Computed properties of SnGeSe4 (P21/c)

The starting structure is that of SnO2 (Pa-3), with half of the Sn replaced by Ge and O replaced by Se in one ordered arrangement.

PBEsol: plane-wave DFT (Quantum ESPRESSO), gave the structure
PET-OMat-S: machine-learned potential, relaxed for itself
LDA: plane-wave DFT (VASP), relaxed for itself

Computing times, on virtual CPUs of a shared server
Method | k-points | One run
PBEsol (Quantum ESPRESSO) | 5×5×5 | 3.2 min on 16 CPUs
LDA (VASP) | 5×5×5 | not given
r2SCAN (VASP) | 5×5×5 | not given
PET-OMat-S | n/a | under 1 s on 1 CPU
One run is the wall time to compute the 12-atom cell from scratch, at fixed geometry with those k-points, plus any analysis of its bands, orbitals and charges, which differs between methods.

A machine-learned potential finds that this structure, once disturbed, distorts and gains at least 15 meV per atom. The density of states is a broadened average over interpolated bands, and can be 20% or more from the value at the Fermi level itself. The orbitals' densities at the program's own Fermi level add up to more than the PBEsol density of states. Two such values in three are over 10% too low, and some by half. The k-mesh alone can make changes of about 3% in the density of states, so its trend here is hardly resolved.

The crystal is monoclinic (P21/c). Its primitive cell in fractional coordinates:
a, b, c = 6.768, 6.649, 6.906 Å; α, β, γ = 90°, 84.05°, 90°
Ge 0.5 0.5 0
Ge 0.5 0 0.5
Se 0.125 0.9189 0.3915
Se 0.875 0.4189 0.1085
Se 0.4216 0.1066 0.8875
Se 0.5784 0.6066 0.6125
Se 0.4216 0.3934 0.3875
Se 0.5784 0.8934 0.1125
Se 0.125 0.5811 0.8915
Se 0.875 0.0811 0.6085
Sn 0 0.5 0.5
Sn 0 0 0

At 0 K, PET-OMat-S finds it unstable, with imaginary vibration at the zone centre (down to 45i cm⁻¹).

Property | Method and value
Formation energy (eV/atom) | PBEsol gives −0.151, PET-OMat-S gives −0.147, LDA gives −0.147
Volume per atom (Å³) | PBEsol gives 25.76, PET-OMat-S gives 27.68, LDA gives 24.90
Bulk modulus (GPa) | PET-OMat-S gives 35
Density of states within 0.4 eV of E_F (states/eV per atom) | PBEsol gives 0.23, LDA gives 0.26

It has no band gap in PBEsol, and the states at the Fermi level are mainly Se p.